Relaxed structures: Ni

Biaxial strain was applied to pure Ni in the (111) plane. Positive strain is tensile. The atoms and the rest of the lattice relaxed, so that the only stress is the imposed one.

Ni (Fm-3m), -0.5% biaxial strain in the (111) plane, spin-polarized, relaxed in PBEsol (VASP):
{"group": "R-3m", "cell": {"a": 2.435, "c": 6.013}, "sites": [["Ni", "3a", 0, 0, 0]]}

Ni (Fm-3m), -1% biaxial strain in the (111) plane, spin-polarized, relaxed in PBEsol (VASP):
{"group": "R-3m", "cell": {"a": 2.423, "c": 6.031}, "sites": [["Ni", "3a", 0, 0, 0]]}

Ni (Fm-3m), -1.5% biaxial strain in the (111) plane, spin-polarized, relaxed in PBEsol (VASP):
{"group": "R-3m", "cell": {"a": 2.411, "c": 6.049}, "sites": [["Ni", "3a", 0, 0, 0]]}

Ni (Fm-3m), -1.5% biaxial strain in the (111) plane, other dimensions held, spin-polarized, relaxed in PBEsol (VASP):
{"group": "R-3m", "cell": {"a": 2.411, "c": 5.995}, "sites": [["Ni", "3a", 0, 0, 0]]}
